Cu4LiI5 (R-3m)

This crystal was built from Na4LiI5 (R-3m) by replacing Na by Ag, then replacing Ag by Cu.

We optimised the atoms and lattice with plane-wave r2SCAN, keeping the symmetry. For comparison we relaxed it with the hybrid HSE06, PBEsol and the machine-learned potential PET-OMat-S.

Computing times, on virtual CPUs of a shared AMD EPYC server
Method | k-points | One run
r2SCAN | 9×9×9 | 79 s on 2 CPUs
PBEsol | 9×9×9 | 87 s on 1 CPU
HSE06 | 9×9×9 | 68 s on 16 CPUs
PET-OMat-S | n/a | under 1 s on 1 CPU
One run is the wall time to compute the 10-atom cell from scratch, at fixed geometry with those k-points, plus any analysis of its bands, orbitals and charges, which differs between methods.

A machine-learned potential finds that this structure, once disturbed, distorts and gains at least 147 meV per atom. Spin-orbit coupling is left out of the properties listed below, though the crystal holds I. The formation energy's elemental references include the I2 molecule. The density of states is a broadened average over interpolated bands, and can be 20% or more from the value at the Fermi level itself.

Property | r2SCAN | HSE06 | PBEsol | PET-OMat-S
Band gap (eV) | 0.37 | 1.47 | 0.00 | n/a
Formation energy (eV/atom) | −0.354 | −0.448 | −0.321 | −0.265
Volume per atom (Å³) | 24.01 | 24.45 | 22.57 | 23.93
Density of states at E_F (states/eV per atom) | n/a | n/a | 0.25 | n/a
Highest phonon at Γ (cm⁻¹) | 275 | n/a | 280 | 254

In r2SCAN the valence edge is mainly Cu d and I p; the conduction edge is mainly Cu s.

At 0 K, r2SCAN finds it unstable, with imaginary vibration at the zone centre (down to 44i cm⁻¹).

The crystal is trigonal (R-3m). Its primitive cell in POSCAR format:
Cu4LiI5
1.0
4.0793 0 0
-2.0396 -3.5327 0
0 2.3552 -16.6614
Li Cu I
1 4 5
Direct
0 0 0
0.8006 0.6012 0.4019
0.1994 0.3988 0.5981
0.5981 0.1963 0.7944
0.4019 0.8037 0.2056
0.5 0 0.5
0.8988 0.7976 0.6964
0.1012 0.2024 0.3036
0.7026 0.4053 0.1079
0.2974 0.5947 0.8921